Relaxed structures: Ta2CN

In Ta2CN, every N atom was replaced by B or O. Each began in the structure of Ta2CN, and the atoms and the lattice relaxed within its symmetry.

Ta2CN (P-3m1), relaxed in PBEsol (our DFT code):
{"group": "P-3m1", "cell": {"a": 2.986, "c": 11.454}, "sites": [["C", "2d", "1/3", "2/3", 0.3742], ["N", "2d", "1/3", "2/3", 0.8764], ["Ta", "1a", 0, 0, 0], ["Ta", "1b", 0, 0, 0.5], ["Ta", "2c", 0, 0, 0.2518]]}

Ta2CN (P-3m1), relaxed in LDA (VASP):
{"group": "P-3m1", "cell": {"a": 2.974, "c": 11.411}, "sites": [["C", "2d", "1/3", "2/3", 0.3741], ["N", "2d", "1/3", "2/3", 0.8765], ["Ta", "1a", 0, 0, 0], ["Ta", "1b", 0, 0, 0.5], ["Ta", "2c", 0, 0, 0.2515]]}

Ta2CN (P-3m1), relaxed in OFR2 (VASP):
{"group": "P-3m1", "cell": {"a": 3.0, "c": 11.486}, "sites": [["C", "2d", "1/3", "2/3", 0.3744], ["N", "2d", "1/3", "2/3", 0.8761], ["Ta", "1a", 0, 0, 0], ["Ta", "1b", 0, 0, 0.5], ["Ta", "2c", 0, 0, 0.252]]}

Ta2CN (P-3m1), relaxed in HSE06 (our DFT code):
{"group": "P-3m1", "cell": {"a": 3.0, "c": 11.421}, "sites": [["C", "2d", "1/3", "2/3", 0.3748], ["N", "2d", "1/3", "2/3", 0.8755], ["Ta", "1a", 0, 0, 0], ["Ta", "1b", 0, 0, 0.5], ["Ta", "2c", 0, 0, 0.2527]]}

Ta2CN (P-3m1), relaxed in HSEsol+SOC (our DFT code):
{"group": "P-3m1", "cell": {"a": 2.982, "c": 11.364}, "sites": [["C", "2d", "1/3", "2/3", 0.3749], ["N", "2d", "1/3", "2/3", 0.8756], ["Ta", "1a", 0, 0, 0], ["Ta", "1b", 0, 0, 0.5], ["Ta", "2c", 0, 0, 0.2525]]}

Ta2CB (P-3m1), relaxed in LDA (VASP):
{"group": "P-3m1", "cell": {"a": 3.137, "c": 11.268}, "sites": [["B", "2d", "1/3", "2/3", 0.8723], ["C", "2d", "1/3", "2/3", 0.3779], ["Ta", "1a", 0, 0, 0], ["Ta", "1b", 0, 0, 0.5], ["Ta", "2c", 0, 0, 0.2576]]}

Ta2CB (P-3m1), relaxed in r2SCAN (our DFT code):
{"group": "P-3m1", "cell": {"a": 3.18, "c": 11.29}, "sites": [["B", "2d", "1/3", "2/3", 0.8722], ["C", "2d", "1/3", "2/3", 0.3782], ["Ta", "1a", 0, 0, 0], ["Ta", "1b", 0, 0, 0.5], ["Ta", "2c", 0, 0, 0.2572]]}

Ta2CB (P-3m1), relaxed in HSE06 (our DFT code):
{"group": "P-3m1", "cell": {"a": 3.169, "c": 11.288}, "sites": [["B", "2d", "1/3", "2/3", 0.8724], ["C", "2d", "1/3", "2/3", 0.3782], ["Ta", "1a", 0, 0, 0], ["Ta", "1b", 0, 0, 0.5], ["Ta", "2c", 0, 0, 0.2575]]}

Ta2CB (P-3m1), relaxed in HSEsol+SOC (our DFT code):
{"group": "P-3m1", "cell": {"a": 3.148, "c": 11.244}, "sites": [["B", "2d", "1/3", "2/3", 0.8725], ["C", "2d", "1/3", "2/3", 0.3782], ["Ta", "1a", 0, 0, 0], ["Ta", "1b", 0, 0, 0.5], ["Ta", "2c", 0, 0, 0.2577]]}

Ta2CO (P-3m1), relaxed in LDA (VASP):
{"group": "P-3m1", "cell": {"a": 2.907, "c": 11.965}, "sites": [["C", "2d", "1/3", "2/3", 0.3761], ["O", "2d", "1/3", "2/3", 0.8747], ["Ta", "1a", 0, 0, 0], ["Ta", "1b", 0, 0, 0.5], ["Ta", "2c", 0, 0, 0.2604]]}

Ta2CO (P-3m1), relaxed in r2SCAN (our DFT code):
{"group": "P-3m1", "cell": {"a": 2.933, "c": 12.124}, "sites": [["C", "2d", "1/3", "2/3", 0.3773], ["O", "2d", "1/3", "2/3", 0.8721], ["Ta", "1a", 0, 0, 0], ["Ta", "1b", 0, 0, 0.5], ["Ta", "2c", 0, 0, 0.2628]]}

Ta2CO (P-3m1), relaxed in OFR2 (VASP):
{"group": "P-3m1", "cell": {"a": 2.928, "c": 12.118}, "sites": [["C", "2d", "1/3", "2/3", 0.3769], ["O", "2d", "1/3", "2/3", 0.8732], ["Ta", "1a", 0, 0, 0], ["Ta", "1b", 0, 0, 0.5], ["Ta", "2c", 0, 0, 0.2618]]}

Ta2CO (P-3m1), relaxed in HSE06 (our DFT code):
{"group": "P-3m1", "cell": {"a": 2.927, "c": 12.07}, "sites": [["C", "2d", "1/3", "2/3", 0.3766], ["O", "2d", "1/3", "2/3", 0.873], ["Ta", "1a", 0, 0, 0], ["Ta", "1b", 0, 0, 0.5], ["Ta", "2c", 0, 0, 0.2625]]}

Ta2CO (P-3m1), relaxed in HSEsol+SOC (our DFT code):
{"group": "P-3m1", "cell": {"a": 2.909, "c": 11.972}, "sites": [["C", "2d", "1/3", "2/3", 0.3763], ["O", "2d", "1/3", "2/3", 0.8733], ["Ta", "1a", 0, 0, 0], ["Ta", "1b", 0, 0, 0.5], ["Ta", "2c", 0, 0, 0.2616]]}

Ta2CB (P-3m1), held on the lattice of Ta2CN, relaxed in PBEsol (our DFT code):
{"group": "P-3m1", "cell": {"a": 2.986, "c": 11.455}, "sites": [["B", "2d", "1/3", "2/3", 0.8724], ["C", "2d", "1/3", "2/3", 0.3778], ["Ta", "1a", 0, 0, 0], ["Ta", "1b", 0, 0, 0.5], ["Ta", "2c", 0, 0, 0.2589]]}

Ta2CB (P-3m1), held on the lattice of Ta2CN, relaxed in LDA (VASP):
{"group": "P-3m1", "cell": {"a": 2.974, "c": 11.409}, "sites": [["B", "2d", "1/3", "2/3", 0.8724], ["C", "2d", "1/3", "2/3", 0.3777], ["Ta", "1a", 0, 0, 0], ["Ta", "1b", 0, 0, 0.5], ["Ta", "2c", 0, 0, 0.2587]]}

Ta2CB (P-3m1), held on the lattice of Ta2CN, relaxed in r2SCAN (our DFT code):
{"group": "P-3m1", "cell": {"a": 3.008, "c": 11.458}, "sites": [["B", "2d", "1/3", "2/3", 0.8728], ["C", "2d", "1/3", "2/3", 0.3776], ["Ta", "1a", 0, 0, 0], ["Ta", "1b", 0, 0, 0.5], ["Ta", "2c", 0, 0, 0.2583]]}

Ta2CB (P-3m1), held on the lattice of Ta2CN, relaxed in HSE06 (our DFT code):
{"group": "P-3m1", "cell": {"a": 2.998, "c": 11.429}, "sites": [["B", "2d", "1/3", "2/3", 0.8733], ["C", "2d", "1/3", "2/3", 0.3772], ["Ta", "1a", 0, 0, 0], ["Ta", "1b", 0, 0, 0.5], ["Ta", "2c", 0, 0, 0.2583]]}

Ta2CB (P-3m1), held on the lattice of Ta2CN, relaxed in HSEsol+SOC (our DFT code):
{"group": "P-3m1", "cell": {"a": 2.981, "c": 11.369}, "sites": [["B", "2d", "1/3", "2/3", 0.8732], ["C", "2d", "1/3", "2/3", 0.3773], ["Ta", "1a", 0, 0, 0], ["Ta", "1b", 0, 0, 0.5], ["Ta", "2c", 0, 0, 0.2584]]}
